Relaxed structures: MgSe

Films of MgSe with (110) faces were cut to different thicknesses. Each has the bulk's composition, and bare surfaces. The in-plane lattice was held at the bulk's, and all atoms relaxed.

The (110) surface of MgSe (F-43m), 4.2 Å film, relaxed in PBE (GPAW):
4
Lattice="4.2387 0 0 0 5.9944 0 0 0 15.0987" pbc="T T F"
Se 0 4.232 6.333
Mg 2.119 3.261 7.284
Mg 0 0.264 7.815
Se 2.119 1.234 8.766

The (110) surface of MgSe (F-43m), 4.2 Å film, relaxed in vdW-DF (SIESTA):
4
Lattice="4.3036 0 0 0 6.0863 0 0 0 15.0987" pbc="T T F"
Se 0 4.316 6.299
Mg 2.152 3.292 7.243
Mg 0 0.249 7.855
Se 2.152 1.273 8.799

The (110) surface of MgSe (F-43m), 6.3 Å film, relaxed in PBE (GPAW):
6
Lattice="4.2387 0 0 0 5.9944 0 0 0 17.1973" pbc="T T F"
Se 0 4.47 6.362
Mg 2.119 3.203 6.836
Se 2.119 1.339 8.599
Mg 0 5.794 8.599
Mg 2.119 3.203 10.361
Se 0 4.47 10.835

The (110) surface of MgSe (F-43m), 6.3 Å film, relaxed in vdW-DF (SIESTA):
6
Lattice="4.3036 0 0 0 6.0863 0 0 0 17.1973" pbc="T T F"
Se 0 4.549 6.322
Mg 2.152 3.236 6.778
Se 2.152 1.363 8.599
Mg 0 5.89 8.599
Mg 2.152 3.236 10.419
Se 0 4.549 10.875

The (110) surface of MgSe (F-43m), 8.4 Å film, relaxed in PBE (GPAW):
8
Lattice="4.2387 0 0 0 5.9944 0 0 0 19.296" pbc="T T F"
Se 0 4.467 6.316
Mg 2.119 3.268 6.952
Mg 0 5.872 8.452
Se 2.119 1.378 8.665
Se 0 4.376 10.631
Mg 2.119 2.875 10.844
Mg 0 0.271 12.344
Se 2.119 1.47 12.98

The (110) surface of MgSe (F-43m), 8.4 Å film, relaxed in vdW-DF (SIESTA):
8
Lattice="4.3036 0 0 0 6.0863 0 0 0 19.296" pbc="T T F"
Se 0 4.55 6.258
Mg 2.152 3.296 6.864
Mg 0 5.964 8.437
Se 2.152 1.405 8.642
Se 0 4.448 10.654
Mg 2.152 2.921 10.859
Mg 0 0.253 12.432
Se 2.152 1.507 13.038

The (110) surface of MgSe (F-43m), 10.5 Å film, relaxed in PBE (GPAW):
10
Lattice="4.2387 0 0 0 5.9944 0 0 0 21.3946" pbc="T T F"
Se 0 4.515 6.329
Mg 2.119 3.291 6.891
Mg 0 5.879 8.505
Se 2.119 1.39 8.587
Mg 2.119 2.897 10.697
Se 0 4.42 10.697
Se 2.119 1.39 12.808
Mg 0 5.879 12.89
Mg 2.119 3.291 14.504
Se 0 4.515 15.066

The (110) surface of MgSe (F-43m), 10.5 Å film, relaxed in vdW-DF (SIESTA):
10
Lattice="4.3036 0 0 0 6.0863 0 0 0 21.3946" pbc="T T F"
Se 0 4.595 6.247
Mg 2.152 3.319 6.785
Mg 0 5.971 8.468
Se 2.152 1.417 8.551
Mg 2.152 2.943 10.697
Se 0 4.491 10.697
Se 2.152 1.417 12.843
Mg 0 5.971 12.927
Mg 2.152 3.319 14.609
Se 0 4.595 15.147
